Orthorhombic CaLaGaSn from first principles

CaLaGaSn was built from CaLaGaSi (Amm2) by replacing Si by Sn.

The DFT code relaxed the cell in r2SCAN, with the DFT code's soft PAW datasets, plane waves to 500 eV, Gaussian smearing of 0.1 eV. A copy was also relaxed with the hybrid HSE06, PBEsol and the machine-learned potential PET-OMat-S.

Computing times, on virtual CPUs of a shared AMD EPYC server
Method | k-points | One run
r2SCAN | 9×9×9 | 73 s on 1 CPU
PBEsol | 9×9×9 | 45 s on 1 CPU
r2SCAN+SOC | 9×9×9 | 7.6 min on 8 CPUs
HSE06 | 7×7×7 | 67 s on 4 CPUs
PET-OMat-S | n/a | under 1 s on 1 CPU
One run is the wall time to compute the 4-atom cell from scratch, at fixed geometry with those k-points, plus any analysis of its bands, orbitals and charges, which differs between methods.

The Fermi velocity is from interpolated bands, which at times puts it 10 to 20% too low. HSE06 tends to make a metal's bands too wide and its moments too large, so a GGA is often nearer to measurement. The density of states is a broadened average over interpolated bands, and can be 20% or more from the value at the Fermi level itself.

The crystal is orthorhombic (Amm2). Its primitive cell in POSCAR format:
CaLaGaSn
1.0
4.3568 0 0
0 2.3671 5.7081
0 -2.3671 5.7081
Sn Ca Ga La
1 1 1 1
Direct
0 0.2879 0.2879
0 0.9958 0.9958
0.5 0.4417 0.4417
0.5 0.7207 0.7207

Property | r2SCAN | HSE06 | PBEsol | PET-OMat-S
Formation energy (eV/atom) | −0.757 | −0.738 | −0.676 | −0.657
Volume per atom (Å³) | 29.43 | 29.52 | 28.37 | 29.75
Bulk modulus (GPa) | 51 | 50 | 52 | 45
Density of states at E_F (states/eV per atom) | 0.45 | 0.37 | 0.56 | n/a
Shear modulus (GPa) | 31 | 32 | 30 | 23
Debye temperature from elasticity (K) | 262 | 267 | 254 | 229
Highest phonon at Γ (cm⁻¹) | n/a | 178 | 177 | 168
Mean Fermi velocity (10⁵ m/s) | 3.3 | 4.0 | 3.0 | n/a

It has no band gap in r2SCAN. It has none in HSE06 either.

At 0 K, PBEsol finds no imaginary vibration at the zone centre.